Relaxed structures: RhPd4Zn5

Films of RhPd4Zn5 with (101) faces were cut to different thicknesses. Each has the bulk's composition, and bare surfaces. Indices refer to the conventional cell of the ordered crystal (P4/mmm). On the cubic axes of the simpler crystal in which Rh and Pd aren't told apart, (101) is of the type {510}. The in-plane lattice was held at the bulk's, and all atoms relaxed.

The (101) surface of RhPd4Zn5 (P4/mmm), 5.9 Å film, relaxed in r2SCAN:
20
Lattice="15.127 0 0 0 3.0482 0 0 0 18.3718" pbc="T T F"
Zn 0.815 1.524 6.488
Pd 8.827 0 6.769
Zn 4.104 1.524 7.098
Pd 11.637 0 7.281
Zn 7.004 1.524 7.607
Rh 14.473 0 7.746
Pd 2.304 0 7.977
Zn 9.97 1.524 8.447
Pd 5.253 0 8.77
Zn 12.77 1.524 8.959
Zn 0.511 1.524 9.413
Pd 8.028 0 9.602
Zn 3.311 1.524 9.924
Pd 10.977 0 10.395
Rh 13.935 0 10.626
Zn 6.277 1.524 10.765
Pd 1.644 0 11.091
Zn 9.177 1.524 11.274
Pd 4.454 0 11.603
Zn 12.466 1.524 11.884

The (101) surface of RhPd4Zn5 (P4/mmm), 5.9 Å film, relaxed in PBEsol:
20
Lattice="15.0382 0 0 0 3.0343 0 0 0 18.3718" pbc="T T F"
Zn 0.804 1.517 6.489
Pd 8.791 0 6.789
Zn 4.092 1.517 7.096
Pd 11.571 0 7.284
Zn 6.958 1.517 7.604
Rh 14.372 0 7.754
Pd 2.287 0 7.971
Zn 9.919 1.517 8.468
Pd 5.221 0 8.786
Zn 12.68 1.517 8.97
Zn 0.524 1.517 9.401
Pd 7.982 0 9.586
Zn 3.284 1.517 9.904
Pd 10.916 0 10.401
Rh 13.869 0 10.617
Zn 6.245 1.517 10.768
Pd 1.633 0 11.088
Zn 9.111 1.517 11.276
Pd 4.412 0 11.582
Zn 12.399 1.517 11.883

The (101) surface of RhPd4Zn5 (P4/mmm), 8.9 Å film, relaxed in r2SCAN:
30
Lattice="15.127 0 0 0 3.0482 0 0 0 21.3433" pbc="T T F"
Pd 8.814 0 6.615
Zn 0.904 1.524 6.611
Pd 11.67 0 7.196
Zn 4.033 1.524 7.156
Zn 7.023 1.524 7.538
Rh 14.459 0 7.766
Pd 2.304 0 8.183
Zn 9.951 1.524 8.29
Pd 5.296 0 8.761
Zn 12.752 1.524 8.928
Pd 8.099 0 9.487
Zn 0.465 1.524 9.451
Zn 3.488 1.524 10.015
Pd 10.937 0 10.185
Rh 13.896 0 10.672
Zn 6.333 1.524 10.672
Pd 1.729 0 11.159
Zn 9.178 1.524 11.329
Pd 4.567 0 11.856
Zn 12.201 1.524 11.892
Zn 15.041 1.524 12.415
Pd 7.37 0 12.583
Zn 2.715 1.524 13.053
Pd 10.362 0 13.161
Rh 13.334 0 13.577
Zn 5.643 1.524 13.806
Pd 0.995 0 14.148
Zn 8.633 1.524 14.187
Pd 3.852 0 14.728
Zn 11.762 1.524 14.732

The (101) surface of RhPd4Zn5 (P4/mmm), 8.9 Å film, relaxed in PBEsol:
30
Lattice="15.0382 0 0 0 3.0343 0 0 0 21.3433" pbc="T T F"
Pd 8.78 0 6.639
Zn 0.905 1.517 6.632
Pd 11.602 0 7.206
Zn 4.011 1.517 7.165
Zn 6.98 1.517 7.54
Rh 14.358 0 7.776
Pd 2.291 0 8.206
Zn 9.896 1.517 8.313
Pd 5.266 0 8.774
Zn 12.661 1.517 8.942
Pd 8.047 0 9.483
Zn 0.465 1.517 9.451
Zn 3.479 1.517 10.019
Pd 10.871 0 10.198
Rh 13.815 0 10.672
Zn 6.296 1.517 10.672
Pd 1.721 0 11.145
Zn 9.113 1.517 11.324
Pd 4.544 0 11.86
Zn 12.127 1.517 11.893
Zn 14.969 1.517 12.402
Pd 7.325 0 12.569
Zn 2.695 1.517 13.03
Pd 10.301 0 13.137
Rh 13.272 0 13.567
Zn 5.612 1.517 13.803
Pd 0.989 0 14.137
Zn 8.58 1.517 14.179
Pd 3.812 0 14.704
Zn 11.687 1.517 14.711

The (101) surface of RhPd4Zn5 (P4/mmm), 11.9 Å film, relaxed in r2SCAN:
40
Lattice="15.127 0 0 0 3.0482 0 0 0 24.3149" pbc="T T F"
Pd 8.807 0 6.579
Zn 0.907 1.524 6.604
Pd 11.676 0 7.173
Zn 4.002 1.524 7.174
Zn 7.017 1.524 7.535
Rh 14.477 0 7.773
Pd 2.28 0 8.212
Zn 9.953 1.524 8.256
Pd 5.283 0 8.759
Zn 12.763 1.524 8.904
Pd 8.116 0 9.439
Zn 0.447 1.524 9.483
Zn 3.458 1.524 10.015
Pd 10.954 0 10.146
Zn 6.374 1.524 10.638
Rh 13.854 0 10.686
Pd 1.711 0 11.21
Zn 9.198 1.524 11.289
Pd 4.607 0 11.806
Zn 12.173 1.524 11.913
Zn 15.004 1.524 12.402
Pd 7.444 0 12.509
Zn 2.852 1.524 13.026
Pd 10.339 0 13.105
Rh 13.324 0 13.629
Zn 5.677 1.524 13.677
Pd 1.097 0 14.169
Zn 8.593 1.524 14.3
Zn 11.604 1.524 14.832
Pd 3.934 0 14.875
Zn 14.414 1.524 15.411
Pd 6.767 0 15.556
Pd 9.77 0 16.103
Zn 2.098 1.524 16.059
Rh 12.7 0 16.542
Zn 5.033 1.524 16.78
Pd 0.374 0 17.142
Zn 8.048 1.524 17.14
Pd 3.244 0 17.736
Zn 11.144 1.524 17.711

The (101) surface of RhPd4Zn5 (P4/mmm), 11.9 Å film, relaxed in PBEsol:
40
Lattice="15.0382 0 0 0 3.0343 0 0 0 24.3149" pbc="T T F"
Pd 8.773 0 6.611
Zn 0.909 1.517 6.626
Pd 11.615 0 7.191
Zn 3.982 1.517 7.19
Zn 6.973 1.517 7.541
Rh 14.384 0 7.793
Pd 2.266 0 8.241
Zn 9.903 1.517 8.283
Pd 5.253 0 8.782
Zn 12.677 1.517 8.924
Pd 8.067 0 9.441
Zn 0.452 1.517 9.496
Zn 3.445 1.517 10.024
Pd 10.889 0 10.163
Zn 6.34 1.517 10.642
Rh 13.776 0 10.693
Pd 1.707 0 11.215
Zn 9.137 1.517 11.29
Pd 4.583 0 11.809
Zn 12.094 1.517 11.914
Zn 14.924 1.517 12.401
Pd 7.396 0 12.506
Zn 2.843 1.517 13.025
Pd 10.273 0 13.099
Rh 13.242 0 13.622
Zn 5.64 1.517 13.672
Pd 1.091 0 14.152
Zn 8.535 1.517 14.291
Zn 11.528 1.517 14.819
Pd 3.912 0 14.873
Zn 14.341 1.517 15.391
Pd 6.727 0 15.533
Zn 2.077 1.517 16.032
Pd 9.714 0 16.074
Rh 12.634 0 16.521
Zn 5.007 1.517 16.774
Pd 0.365 0 17.124
Zn 7.998 1.517 17.125
Pd 3.207 0 17.704
Zn 11.071 1.517 17.688
